Computed properties of MgCd2SeTe2 (Cm)

The starting structure is that of CdTe (F-43m), with 1/3 of the Te replaced by Se and 1/3 of the Cd replaced by Mg in one ordered arrangement.

VASP relaxed the cell in PBEsol, with PBE PAW potentials (Mg, Se, Cd, Te), a 450 eV cutoff, Gaussian smearing of 0.02 eV. That geometry also served for the hybrid HSE06@PBE (GPAW). A copy was also relaxed with the machine-learned potential MACE-MPA-0+D3(BJ).

Computing times, on virtual CPUs of a shared server
Method | k-points | One run
PBEsol (VASP) | 6×4×6 | not given
r2SCAN+D4 (VASP) | 6×4×6 | not given
HSE06@PBE (GPAW) | 3×3×3 | 2.1 min on 2 CPUs
MACE-MPA-0+D3(BJ) | n/a | under 1 s on 1 CPU
One run is the wall time to compute the 6-atom cell from scratch, at fixed geometry with those k-points, plus any analysis of its bands, orbitals and charges, which differs between methods.

Spin-orbit coupling is left out of the properties listed below, though the crystal holds Te.

{"space_group": "Cm (No. 8)", "abc_angstrom": [14.837, 4.486, 6.309], "angles": [90, 115.1, 90], "sites": [["Mg", "2a", 0.6564, 0, 0.6679], ["Se", "2a", 0.5019, 0, 0.7521], ["Cd", "2a", 0.0014, 0, 0.9825], ["Cd", "2a", 0.3412, 0, 0.3502], ["Te", "2a", 0.1661, 0, 0.4198], ["Te", "2a", 0.8331, 0, 0.0775]]}

Property | Method and value
Band gap (eV) | PBEsol gives 0.99, HSE06@PBE gives 1.83
Formation energy (eV/atom) | PBEsol gives −0.595, MACE-MPA-0+D3(BJ) gives −0.592
Volume per atom (Å³) | PBEsol gives 31.69, MACE-MPA-0+D3(BJ) gives 32.07
Bulk modulus (GPa) | PBEsol gives 43, MACE-MPA-0+D3(BJ) gives 42

In PBEsol the gap is direct; the valence edge is mainly Te p. r2SCAN+D4 in the program VASP disagrees on the formation energy, giving −0.787 eV/atom. RPBE in the program GPAW disagrees on the volume per atom, giving 34.40 Å³.

At 0 K, PBEsol finds no imaginary vibration at the zone centre.